Relaxed structures: Ge13Si3

One point defect at a time was put into Ge13Si3: Si vacancy (site 3 of 3); Ge vacancy (site 12 of 13); Li interstitial. The perfect cell has 32 atoms. Its lattice was held, and the atoms relaxed.

Ge13Si3 (Cm), relaxed in PBE (GPAW):
{"group": "Cm", "cell": {"a": 26.444, "b": 4.041, "c": 6.982, "beta": 94.96}, "sites": [["Ge", "2a", 0.0304, 0, 0.3448], ["Ge", "2a", 0.0309, 0.5, 0.8424], ["Ge", "2a", 0.125, 0, 0.376], ["Ge", "2a", 0.1255, 0.5, 0.8741], ["Ge", "2a", 0.1567, 0.5, 0.219], ["Ge", "2a", 0.1578, 0, 0.7193], ["Ge", "2a", 0.2515, 0.5, 0.2506], ["Ge", "2a", 0.2527, 0, 0.7508], ["Ge", "2a", 0.3739, 0, 0.1294], ["Ge", "2a", 0.3745, 0.5, 0.62], ["Ge", "2a", 0.4052, 0.5, 0.9685], ["Ge", "2a", 0.4976, 0, 0.499], ["Ge", "2a", 0.4996, 0.5, 0.9999], ["Si", "2a", 0.2816, 0, 0.095], ["Si", "2a", 0.2821, 0.5, 0.593], ["Si", "2a", 0.4051, 0, 0.4683]]}

A neutral Si vacancy (site 3 of 3) in Ge13Si3 (Cm), 32-atom cell, relaxed in PBE (GPAW):
31
Lattice="-0.6095 4.0408 6.9558 0.6095 4.0408 -6.9558 -13.2218 -2.0204 -0.0103" pbc="T T T"
Ge -6.133 4.036 -5.23
Ge -12.119 1.926 -4.519
Ge -9.598 1.988 -4.34
Ge -0.253 2.007 -3.493
Si -5.437 4.021 -2.863
Ge -2.974 4.003 -2.697
Ge -8.862 2.013 -1.963
Ge -6.351 2.016 -1.753
Ge -6.281 6.068 -1.742
Ge -12.384 -0.005 -1.185
Ge -12.319 4.039 -1.1
Ge -9.862 -0.012 -0.921
Ge -9.826 4.043 -0.892
Ge -2.482 -0.035 -0.23
Ge -2.492 4.08 -0.223
Ge -0.011 0.011 0.018
Ge -0.013 4.024 0.015
Si -5.816 2.016 0.652
Si -5.75 6.07 0.682
Ge -3.373 2.016 0.869
Ge -3.304 6.072 1.118
Ge -9.289 0 1.516
Ge -9.197 4.04 1.519
Ge -6.691 4.049 1.732
Ge -12.724 2.1 2.435
Ge -10.195 2.052 2.63
Si -2.768 2.026 3.23
Ge -0.348 2.014 3.452
Si -6.014 4.067 4.098
Ge -3.546 4.113 4.25
Ge -9.426 2.018 5.001

A neutral Ge vacancy (site 12 of 13) in Ge13Si3 (Cm), 32-atom cell, relaxed in PBE (GPAW):
31
Lattice="-0.6095 4.0408 6.9558 0.6095 4.0408 -6.9558 -13.2218 -2.0204 -0.0103" pbc="T T T"
Ge -12.018 2.021 -4.533
Ge -9.514 2.022 -4.114
Si -2.275 2.025 -3.704
Ge 0.166 2.024 -3.485
Si -5.675 4.034 -2.841
Ge -3.217 4.023 -2.646
Ge -6.646 2.026 -1.759
Ge -12.287 0.023 -1.121
Ge -12.299 4.007 -1.128
Ge -9.765 0.193 -0.993
Ge -9.767 3.846 -0.996
Ge -2.508 -0.007 -0.219
Ge -2.572 4.043 -0.231
Ge -0.083 4.032 -0.019
Ge -13.206 6.057 -0.013
Si -5.986 2.02 0.627
Si -5.932 6.066 0.646
Ge -3.518 2.009 0.85
Ge -3.501 6.067 0.886
Ge -9.332 -0.027 1.49
Ge -9.332 4.066 1.492
Ge -6.841 0.003 1.729
Ge -6.832 4.042 1.731
Ge -12.703 2.017 2.384
Ge -10.194 2.016 2.604
Si -2.943 2.024 3.241
Ge -0.474 2.014 3.461
Si -6.283 4.059 4.122
Ge -3.811 4.066 4.327
Ge -9.611 2.021 5.014
Ge -7.117 2.024 5.206

A neutral Li interstitial in Ge13Si3 (Cm), 32-atom cell, relaxed in PBE (GPAW):
33
Lattice="-0.6095 4.0408 6.9558 0.6095 4.0408 -6.9558 -13.2218 -2.0204 -0.0103" pbc="T T T"
Ge -6.099 4.041 -5.212
Ge -12.043 2.003 -4.577
Ge -9.516 1.973 -4.375
Si -2.199 2.02 -3.704
Ge 0.224 2.02 -3.473
Li -10.522 4.04 -3.275
Si -5.514 4.039 -2.836
Ge -3.093 4.03 -2.642
Ge -8.864 2.009 -1.952
Ge -6.374 2.025 -1.742
Ge -6.37 6.057 -1.741
Ge -12.314 0.001 -1.108
Ge -12.335 4.04 -1.085
Ge -9.842 0 -0.889
Ge -9.813 4.041 -0.827
Ge -2.49 -0.004 -0.218
Ge -2.498 4.044 -0.219
Ge -0.017 0.014 -0.007
Ge -0.023 4.027 -0.007
Si -5.828 2.009 0.65
Si -5.824 6.072 0.652
Ge -3.413 2.018 0.884
Ge -3.409 6.064 0.898
Ge -9.196 0 1.502
Ge -9.123 4.04 1.526
Ge -6.645 4.042 1.744
Ge -12.652 2.038 2.377
Ge -10.125 2.068 2.581
Si -2.865 2.02 3.25
Ge -0.453 2.021 3.463
Si -6.122 4.042 4.133
Ge -3.7 4.052 4.318
Ge -9.471 2.031 5.005
